Relaxed structures: PtCu2

Films of PtCu2 with (100) faces were cut to different thicknesses. Each has the bulk's composition, and bare surfaces. The in-plane lattice was held at the bulk's, and all atoms relaxed.

The (100) surface of PtCu2 (I4/mmm), 4.1 Å film, relaxed in PBEsol (Quantum ESPRESSO):
9
Lattice="9.8038 0 0 0 2.7708 0 0 0 15.7547" pbc="T T F"
Pt 4.902 1.385 6.226
Cu 1.895 1.385 6.67
Cu 7.909 1.385 6.67
Pt 0 0 7.877
Cu 3.535 0 7.877
Cu 6.269 0 7.877
Cu 1.895 1.385 9.085
Cu 7.909 1.385 9.085
Pt 4.902 1.385 9.529

The (100) surface of PtCu2 (I4/mmm), 5.5 Å film, relaxed in PBEsol (Quantum ESPRESSO):
12
Lattice="9.8038 0 0 0 2.7708 0 0 0 17.1321" pbc="T T F"
Pt 4.902 1.385 6.54
Cu 2.19 1.385 6.61
Cu 7.614 1.385 6.61
Pt 0 0 7.089
Cu 3.531 0 8.213
Cu 6.273 0 8.213
Cu 1.371 1.385 8.919
Cu 8.433 1.385 8.919
Pt 4.902 1.385 10.043
Cu 2.712 0 10.522
Cu 7.092 0 10.522
Pt 0 0 10.593

The (100) surface of PtCu2 (I4/mmm), 6.9 Å film, relaxed in PBEsol (Quantum ESPRESSO):
15
Lattice="9.8038 0 0 0 2.7708 0 0 0 18.5095" pbc="T T F"
Cu 1.885 1.385 6.486
Cu 7.918 1.385 6.486
Pt 4.902 1.385 6.648
Pt 0 0 7.511
Cu 3.105 0 7.987
Cu 6.698 0 7.987
Cu 1.403 1.385 9.255
Pt 4.902 1.385 9.255
Cu 8.401 1.385 9.255
Cu 3.105 0 10.523
Cu 6.698 0 10.523
Pt 0 0 10.999
Pt 4.902 1.385 11.862
Cu 1.885 1.385 12.023
Cu 7.918 1.385 12.023
